Relaxed structures: Sb2Te3

One point defect at a time was put into a sheet of strained Sb2Te3: Te vacancy (3-fold site); Sb-on-Te antisite (3-fold site); Te vacancy (6-fold site). The perfect cell has 45 atoms. Its lattice was held, and the atoms relaxed.

A sheet of Sb2Te3, under -2% of biaxial strain in its plane, relaxed in PBE:
45
Lattice="12.6732 0 0 -6.3366 10.9753 0 0 0 20.3486" pbc="T T F"
Te 0 2.439 6.399
Te 4.224 2.439 6.399
Te 8.449 2.439 6.399
Te -2.112 6.097 6.399
Te 2.112 6.097 6.399
Te 6.337 6.097 6.399
Te -4.224 9.756 6.399
Te 0 9.756 6.399
Te 4.224 9.756 6.399
Sb 2.112 1.219 8.141
Sb 6.337 1.219 8.141
Sb 10.561 1.219 8.141
Sb 0 4.878 8.141
Sb 4.224 4.878 8.141
Sb 8.449 4.878 8.141
Sb -2.112 8.536 8.141
Sb 2.112 8.536 8.141
Sb 6.337 8.536 8.141
Te 0 0 10.174
Te 4.224 0 10.174
Te 8.449 0 10.174
Te -2.112 3.658 10.174
Te 2.112 3.658 10.174
Te 6.337 3.658 10.174
Te -4.224 7.317 10.174
Te 0 7.317 10.174
Te 4.224 7.317 10.174
Sb 0 2.439 12.208
Sb 4.224 2.439 12.208
Sb 8.449 2.439 12.208
Sb -2.112 6.097 12.208
Sb 2.112 6.097 12.208
Sb 6.337 6.097 12.208
Sb -4.224 9.756 12.208
Sb 0 9.756 12.208
Sb 4.224 9.756 12.208
Te 2.112 1.219 13.95
Te 6.337 1.219 13.95
Te 10.561 1.219 13.95
Te 0 4.878 13.95
Te 4.224 4.878 13.95
Te 8.449 4.878 13.95
Te -2.112 8.536 13.95
Te 2.112 8.536 13.95
Te 6.337 8.536 13.95

A neutral Te vacancy (3-fold site) in a sheet of Sb2Te3, under -2% of biaxial strain in its plane, 45-atom cell, relaxed in PBE:
44
Lattice="12.6732 0 0 -6.3366 10.9753 0 0 0 20.3486" pbc="T T F"
Te 4.155 2.432 6.424
Te 8.518 2.432 6.424
Te -2.071 6.041 6.424
Te 2.071 6.041 6.424
Te 6.337 6.097 6.393
Te -4.253 9.82 6.424
Te 0 9.756 6.369
Te 4.253 9.82 6.424
Sb 6.337 1.228 8.102
Sb 4.216 4.873 8.12
Sb 8.457 4.873 8.12
Sb -2.12 8.532 8.102
Sb 2.12 8.532 8.102
Sb 6.337 8.546 8.12
Sb 1.999 1.285 8.198
Sb 10.674 1.285 8.198
Sb 0 4.747 8.198
Te 4.183 0.024 10.104
Te 8.49 0.024 10.104
Te 0 7.269 10.104
Te 6.337 3.641 10.176
Te 2.123 3.665 10.206
Te 10.55 3.665 10.206
Te -4.209 7.326 10.176
Te 4.209 7.326 10.176
Te 6.337 10.963 10.206
Sb 0 9.756 12.123
Sb 0 2.439 12.221
Sb 4.23 2.446 12.232
Sb 8.443 2.446 12.232
Sb -2.121 6.099 12.232
Sb 2.121 6.099 12.232
Sb 6.337 6.097 12.163
Sb -4.227 9.747 12.232
Sb 4.227 9.747 12.232
Te 6.337 1.216 13.926
Te 4.24 4.887 13.947
Te 8.433 4.887 13.947
Te -2.109 8.538 13.926
Te 2.109 8.538 13.926
Te 6.337 8.518 13.947
Te 2.11 1.221 13.969
Te 10.563 1.221 13.969
Te 0 4.875 13.969

A neutral Sb-on-Te antisite (3-fold site) in a sheet of Sb2Te3, under -2% of biaxial strain in its plane, 45-atom cell, relaxed in PBE:
45
Lattice="12.6732 0 0 -6.3366 10.9753 0 0 0 20.3486" pbc="T T F"
Sb 0 2.439 6.228
Te 4.241 2.438 6.41
Te 8.433 2.438 6.41
Te -2.119 6.112 6.41
Te 2.119 6.112 6.41
Te 6.337 6.097 6.42
Te -4.215 9.742 6.41
Te 4.215 9.742 6.41
Te 0 9.756 6.479
Sb 2.016 1.275 8.01
Sb 10.657 1.275 8.01
Sb 0 4.767 8.01
Sb 6.337 1.225 8.208
Sb 4.214 4.872 8.153
Sb 8.459 4.872 8.153
Sb -2.117 8.533 8.208
Sb 2.117 8.533 8.208
Sb 6.337 8.549 8.153
Te 0 0.007 10.157
Te 4.206 0.01 10.212
Te 8.467 0.01 10.212
Te -2.106 3.655 10.157
Te 2.106 3.655 10.157
Te 6.337 3.686 10.194
Te 0 7.296 10.212
Te 4.248 7.303 10.194
Te 8.425 7.303 10.194
Sb 0 9.756 12.075
Sb 0 2.439 12.161
Sb 4.235 2.44 12.22
Sb 8.438 2.44 12.22
Sb -2.119 6.106 12.22
Sb 2.119 6.106 12.22
Sb -4.22 9.746 12.22
Sb 4.22 9.746 12.22
Sb 6.337 6.097 12.317
Te 2.107 1.222 13.935
Te 6.337 1.221 13.93
Te 10.566 1.222 13.935
Te 0 4.872 13.935
Te -2.114 8.535 13.93
Te 2.114 8.535 13.93
Te 4.215 4.873 13.994
Te 8.458 4.873 13.994
Te 6.337 8.547 13.994

A neutral Te vacancy (6-fold site) in a sheet of Sb2Te3, under -2% of biaxial strain in its plane, 45-atom cell, spin-polarized, relaxed in PBE:
44
Lattice="12.6732 0 0 -6.3366 10.9753 0 0 0 20.3486" pbc="T T F"
Te 0 2.471 6.271
Te -4.197 9.74 6.271
Te 4.197 9.74 6.271
Te -2.131 6.086 6.431
Te 2.131 6.086 6.431
Te 0 9.778 6.431
Te 4.208 2.43 6.534
Te 8.465 2.43 6.534
Te 6.337 6.116 6.534
Sb 1.955 1.129 8.045
Sb 10.718 1.129 8.045
Sb 6.337 8.718 8.045
Sb 0 4.857 8.144
Sb -2.13 8.547 8.144
Sb 2.13 8.547 8.144
Sb 6.337 1.188 8.244
Sb 4.197 4.894 8.244
Sb 8.476 4.894 8.244
Te 0 7.317 10.098
Te 4.111 0 10.174
Te 8.562 0 10.174
Te -2.055 3.56 10.174
Te 2.055 3.56 10.174
Te -4.281 7.415 10.174
Te 4.281 7.415 10.174
Te 6.337 3.658 10.25
Sb -2.139 6.082 12.105
Sb 2.139 6.082 12.105
Sb 0 9.787 12.105
Sb 4.207 2.429 12.205
Sb 8.467 2.429 12.205
Sb 6.337 6.118 12.205
Sb 0 2.258 12.303
Sb -4.382 9.847 12.303
Sb 4.382 9.847 12.303
Te 0 4.859 13.814
Te -2.129 8.546 13.814
Te 2.129 8.546 13.814
Te 6.337 1.197 13.917
Te 4.205 4.889 13.917
Te 8.468 4.889 13.917
Te 2.14 1.236 14.077
Te 10.533 1.236 14.077
Te 6.337 8.504 14.077
